Relaxed structures: NaLi2BrI2

Hydrostatic pressure was applied to NaLi2BrI2. The atoms and the lattice relaxed at each pressure.

NaLi2BrI2 (I4/mmm), relaxed in AM05 (VASP):
{"group": "I4/mmm", "cell": {"a": 4.222, "c": 18.142}, "sites": [["Br", "2b", 0, 0, 0.5], ["I", "4e", 0, 0, 0.1703], ["Li", "4e", 0, 0, 0.3425], ["Na", "2a", 0, 0, 0]]}

NaLi2BrI2 (I4/mmm), relaxed in r2SCAN+D3(BJ) (our DFT code):
{"group": "I4/mmm", "cell": {"a": 4.177, "c": 18.026}, "sites": [["Br", "2b", 0, 0, 0.5], ["I", "4e", 0, 0, 0.1691], ["Li", "4e", 0, 0, 0.3441], ["Na", "2a", 0, 0, 0]]}

NaLi2BrI2 (I4/mmm), relaxed in MS1 (VASP):
{"group": "I4/mmm", "cell": {"a": 4.221, "c": 18.442}, "sites": [["Br", "2b", 0, 0, 0.5], ["I", "4e", 0, 0, 0.1681], ["Li", "4e", 0, 0, 0.345], ["Na", "2a", 0, 0, 0]]}

NaLi2BrI2 (I4/mmm), relaxed in HSE06 (our DFT code):
{"group": "I4/mmm", "cell": {"a": 4.216, "c": 18.231}, "sites": [["Br", "2b", 0, 0, 0.5], ["I", "4e", 0, 0, 0.1693], ["Li", "4e", 0, 0, 0.3439], ["Na", "2a", 0, 0, 0]]}

NaLi2BrI2 (I4/mmm), at 1 GPa, relaxed in r2SCAN (our DFT code):
{"group": "I4/mmm", "cell": {"a": 4.165, "c": 17.957}, "sites": [["Br", "2b", 0, 0, 0.5], ["I", "4e", 0, 0, 0.1693], ["Li", "4e", 0, 0, 0.344], ["Na", "2a", 0, 0, 0]]}

NaLi2BrI2 (I4/mmm), at 1 GPa, relaxed in PBEsol (our DFT code):
{"group": "I4/mmm", "cell": {"a": 4.116, "c": 17.631}, "sites": [["Br", "2b", 0, 0, 0.5], ["I", "4e", 0, 0, 0.1711], ["Li", "4e", 0, 0, 0.3431], ["Na", "2a", 0, 0, 0]]}

NaLi2BrI2 (I4/mmm), at 1 GPa, relaxed in AM05 (VASP):
{"group": "I4/mmm", "cell": {"a": 4.159, "c": 17.83}, "sites": [["Br", "2b", 0, 0, 0.5], ["I", "4e", 0, 0, 0.1708], ["Li", "4e", 0, 0, 0.3426], ["Na", "2a", 0, 0, 0]]}

NaLi2BrI2 (I4/mmm), at 1 GPa, relaxed in r2SCAN+D3(BJ) (our DFT code):
{"group": "I4/mmm", "cell": {"a": 4.125, "c": 17.754}, "sites": [["Br", "2b", 0, 0, 0.5], ["I", "4e", 0, 0, 0.1696], ["Li", "4e", 0, 0, 0.3438], ["Na", "2a", 0, 0, 0]]}

NaLi2BrI2 (I4/mmm), at 1 GPa, relaxed in MS1 (VASP):
{"group": "I4/mmm", "cell": {"a": 4.18, "c": 17.959}, "sites": [["Br", "2b", 0, 0, 0.5], ["I", "4e", 0, 0, 0.1695], ["Li", "4e", 0, 0, 0.3435], ["Na", "2a", 0, 0, 0]]}

NaLi2BrI2 (I4/mmm), at 1 GPa, relaxed in HSE06 (our DFT code):
{"group": "I4/mmm", "cell": {"a": 4.16, "c": 17.906}, "sites": [["Br", "2b", 0, 0, 0.5], ["I", "4e", 0, 0, 0.17], ["Li", "4e", 0, 0, 0.3433], ["Na", "2a", 0, 0, 0]]}

NaLi2BrI2 (I4/mmm), at 2 GPa, relaxed in r2SCAN (our DFT code):
{"group": "I4/mmm", "cell": {"a": 4.117, "c": 17.716}, "sites": [["Br", "2b", 0, 0, 0.5], ["I", "4e", 0, 0, 0.1697], ["Li", "4e", 0, 0, 0.3438], ["Na", "2a", 0, 0, 0]]}

NaLi2BrI2 (I4/mmm), at 2 GPa, relaxed in PBEsol (our DFT code):
{"group": "I4/mmm", "cell": {"a": 4.069, "c": 17.419}, "sites": [["Br", "2b", 0, 0, 0.5], ["I", "4e", 0, 0, 0.1713], ["Li", "4e", 0, 0, 0.3432], ["Na", "2a", 0, 0, 0]]}

NaLi2BrI2 (I4/mmm), at 2 GPa, relaxed in AM05 (VASP):
{"group": "I4/mmm", "cell": {"a": 4.107, "c": 17.584}, "sites": [["Br", "2b", 0, 0, 0.5], ["I", "4e", 0, 0, 0.1712], ["Li", "4e", 0, 0, 0.3427], ["Na", "2a", 0, 0, 0]]}

NaLi2BrI2 (I4/mmm), at 2 GPa, relaxed in r2SCAN+D3(BJ) (our DFT code):
{"group": "I4/mmm", "cell": {"a": 4.081, "c": 17.536}, "sites": [["Br", "2b", 0, 0, 0.5], ["I", "4e", 0, 0, 0.17], ["Li", "4e", 0, 0, 0.3436], ["Na", "2a", 0, 0, 0]]}

NaLi2BrI2 (I4/mmm), at 2 GPa, relaxed in MS1 (VASP):
{"group": "I4/mmm", "cell": {"a": 4.123, "c": 17.797}, "sites": [["Br", "2b", 0, 0, 0.5], ["I", "4e", 0, 0, 0.1695], ["Li", "4e", 0, 0, 0.346], ["Na", "2a", 0, 0, 0]]}

NaLi2BrI2 (I4/mmm), at 2 GPa, relaxed in HSE06 (our DFT code):
{"group": "I4/mmm", "cell": {"a": 4.112, "c": 17.657}, "sites": [["Br", "2b", 0, 0, 0.5], ["I", "4e", 0, 0, 0.1704], ["Li", "4e", 0, 0, 0.3431], ["Na", "2a", 0, 0, 0]]}

NaLi2BrI2 (I4/mmm), at 3 GPa, relaxed in r2SCAN (our DFT code):
{"group": "I4/mmm", "cell": {"a": 4.076, "c": 17.515}, "sites": [["Br", "2b", 0, 0, 0.5], ["I", "4e", 0, 0, 0.17], ["Li", "4e", 0, 0, 0.3437], ["Na", "2a", 0, 0, 0]]}

NaLi2BrI2 (I4/mmm), at 3 GPa, relaxed in PBEsol (our DFT code):
{"group": "I4/mmm", "cell": {"a": 4.029, "c": 17.237}, "sites": [["Br", "2b", 0, 0, 0.5], ["I", "4e", 0, 0, 0.1715], ["Li", "4e", 0, 0, 0.3435], ["Na", "2a", 0, 0, 0]]}

NaLi2BrI2 (I4/mmm), at 3 GPa, relaxed in AM05 (VASP):
{"group": "I4/mmm", "cell": {"a": 4.063, "c": 17.38}, "sites": [["Br", "2b", 0, 0, 0.5], ["I", "4e", 0, 0, 0.1714], ["Li", "4e", 0, 0, 0.343], ["Na", "2a", 0, 0, 0]]}

NaLi2BrI2 (I4/mmm), at 3 GPa, relaxed in r2SCAN+D3(BJ) (our DFT code):
{"group": "I4/mmm", "cell": {"a": 4.042, "c": 17.351}, "sites": [["Br", "2b", 0, 0, 0.5], ["I", "4e", 0, 0, 0.1702], ["Li", "4e", 0, 0, 0.3436], ["Na", "2a", 0, 0, 0]]}

NaLi2BrI2 (I4/mmm), at 3 GPa, relaxed in MS1 (VASP):
{"group": "I4/mmm", "cell": {"a": 4.085, "c": 17.502}, "sites": [["Br", "2b", 0, 0, 0.5], ["I", "4e", 0, 0, 0.1704], ["Li", "4e", 0, 0, 0.3429], ["Na", "2a", 0, 0, 0]]}

NaLi2BrI2 (I4/mmm), at 3 GPa, relaxed in HSE06 (our DFT code):
{"group": "I4/mmm", "cell": {"a": 4.069, "c": 17.453}, "sites": [["Br", "2b", 0, 0, 0.5], ["I", "4e", 0, 0, 0.1707], ["Li", "4e", 0, 0, 0.3432], ["Na", "2a", 0, 0, 0]]}

NaLi2BrI2 (I4/mmm), at 4 GPa, relaxed in r2SCAN (our DFT code):
{"group": "I4/mmm", "cell": {"a": 4.04, "c": 17.342}, "sites": [["Br", "2b", 0, 0, 0.5], ["I", "4e", 0, 0, 0.1703], ["Li", "4e", 0, 0, 0.3437], ["Na", "2a", 0, 0, 0]]}

NaLi2BrI2 (I4/mmm), at 4 GPa, relaxed in PBEsol (our DFT code):
{"group": "I4/mmm", "cell": {"a": 3.993, "c": 17.077}, "sites": [["Br", "2b", 0, 0, 0.5], ["I", "4e", 0, 0, 0.1717], ["Li", "4e", 0, 0, 0.3436], ["Na", "2a", 0, 0, 0]]}

NaLi2BrI2 (I4/mmm), at 4 GPa, relaxed in AM05 (VASP):
{"group": "I4/mmm", "cell": {"a": 4.024, "c": 17.205}, "sites": [["Br", "2b", 0, 0, 0.5], ["I", "4e", 0, 0, 0.1716], ["Li", "4e", 0, 0, 0.3432], ["Na", "2a", 0, 0, 0]]}

NaLi2BrI2 (I4/mmm), at 4 GPa, relaxed in r2SCAN+D3(BJ) (our DFT code):
{"group": "I4/mmm", "cell": {"a": 4.008, "c": 17.191}, "sites": [["Br", "2b", 0, 0, 0.5], ["I", "4e", 0, 0, 0.1705], ["Li", "4e", 0, 0, 0.3437], ["Na", "2a", 0, 0, 0]]}

NaLi2BrI2 (I4/mmm), at 4 GPa, relaxed in MS1 (VASP):
{"group": "I4/mmm", "cell": {"a": 4.048, "c": 17.311}, "sites": [["Br", "2b", 0, 0, 0.5], ["I", "4e", 0, 0, 0.1707], ["Li", "4e", 0, 0, 0.3404], ["Na", "2a", 0, 0, 0]]}

NaLi2BrI2 (I4/mmm), at 4 GPa, relaxed in HSE06 (our DFT code):
{"group": "I4/mmm", "cell": {"a": 4.032, "c": 17.279}, "sites": [["Br", "2b", 0, 0, 0.5], ["I", "4e", 0, 0, 0.171], ["Li", "4e", 0, 0, 0.3433], ["Na", "2a", 0, 0, 0]]}
